Relaxed structures: Co2NiSi6

Biaxial strain was applied to Co2NiSi6 in the (110) plane. Positive strain is tensile. Indices refer to the conventional cell of the ordered crystal (I4/mmm). On the cubic axes of the simpler crystal in which Co and Ni aren't told apart, (110) is of the type {100}. The atoms and the rest of the lattice relaxed, so that the only stress is the imposed one.

Co2NiSi6 (I4/mmm), relaxed in PBE (GPAW):
{"group": "I4/mmm", "cell": {"a": 3.808, "c": 16.152}, "sites": [["Co", "4e", 0, 0, 0.3342], ["Ni", "2a", 0, 0, 0], ["Si", "4d", 0, 0.5, 0.25], ["Si", "8g", 0, 0.5, 0.0853]]}

Co2NiSi6 (I4/mmm), -0.8% biaxial strain in the (110) plane, relaxed in PBE (GPAW):
{"group": "Fmmm", "cell": {"a": 5.342, "b": 5.439, "c": 16.023}, "sites": [["Co", "8i", 0, 0, 0.3342], ["Ni", "4a", 0, 0, 0], ["Si", "8f", 0.25, 0.25, 0.25], ["Si", "16j", 0.25, 0.25, 0.0852]]}

Co2NiSi6 (I4/mmm), +0.8% biaxial strain in the (110) plane, relaxed in PBE (GPAW):
{"group": "Fmmm", "cell": {"a": 5.335, "b": 5.428, "c": 16.281}, "sites": [["Co", "8i", 0, 0, 0.3341], ["Ni", "4a", 0, 0, 0], ["Si", "8f", 0.25, 0.25, 0.25], ["Si", "16j", 0.25, 0.25, 0.0854]]}

Co2NiSi6 (I4/mmm), +1.6% biaxial strain in the (110) plane, relaxed in PBE (GPAW):
{"group": "Fmmm", "cell": {"a": 5.288, "b": 5.471, "c": 16.411}, "sites": [["Co", "8i", 0, 0, 0.3341], ["Ni", "4a", 0, 0, 0], ["Si", "8f", 0.25, 0.25, 0.25], ["Si", "16j", 0.25, 0.25, 0.0854]]}

Co2NiSi6 (I4/mmm), +1.6% biaxial strain in the (110) plane, other dimensions held, relaxed in PBE (GPAW):
{"group": "Fmmm", "cell": {"a": 5.385, "b": 5.471, "c": 16.411}, "sites": [["Co", "8i", 0, 0, 0.3341], ["Ni", "4a", 0, 0, 0], ["Si", "8f", 0.25, 0.25, 0.25], ["Si", "16j", 0.25, 0.25, 0.0855]]}
